NaYIr5Au5 (Cmm2)

The starting structure is that of SrPt5 (P6/mmm), with Sr replaced by equal parts of Na and Y and Pt replaced by equal parts of Ir and Au in one ordered arrangement.

We optimised the atoms and lattice with plane-wave PBEsol in VASP, keeping the symmetry. We then ran r2SCAN (our DFT code) on the result. For comparison we relaxed it with the machine-learned potential PET-MAD-S 1.6.

Computing times, on virtual CPUs of a shared Intel Xeon (Granite Rapids) server
Method | k-points | One run
PBEsol (VASP) | 7×7×4 | not given
r2SCAN (our DFT code) | 7×7×4 | 4.4 min on 4 CPUs
PET-MAD-S 1.6 | n/a | under 1 s on 1 CPU
One run is the wall time to compute the 12-atom cell from scratch, at fixed geometry with those k-points, plus any analysis of its bands, orbitals and charges, which differs between methods.

A machine-learned potential finds that this structure, once disturbed, distorts and gains at least 45 meV per atom. The density of states is a broadened average over interpolated bands, and can be 20% or more from the value at the Fermi level itself.

The crystal is orthorhombic (Cmm2). Its primitive cell in POSCAR format:
NaYIr5Au5
1.0
2.6657 -4.6528 0
2.6657 4.6528 0
0 0 8.8711
Na Y Ir Au
1 1 5 5
Direct
0 0 0.9748
0 0 0.4197
0 0.5 0.2539
0.2989 0.7011 0.0112
0.5 0 0.2539
0.7011 0.2989 0.0112
0.5 0.5 0.8198
0.5 0.5 0.2323
0 0.5 0.7529
0.3468 0.6532 0.5087
0.5 0 0.7529
0.6532 0.3468 0.5087

Property | Method and value
Formation energy (eV/atom) | PBEsol gives 0.041, PET-MAD-S 1.6 gives −0.004
Volume per atom (Å³) | PBEsol gives 18.34, PET-MAD-S 1.6 gives 18.67
Density of states within 0.4 eV of E_F (states/eV per atom) | PBEsol gives 0.70, r2SCAN gives 0.63

It has no band gap in PBEsol, and the states at the Fermi level are mainly Ir d.

At 0 K, PET-MAD-S 1.6 finds a vibration that is very soft or unstable. In PBEsol it is unstable against its elements.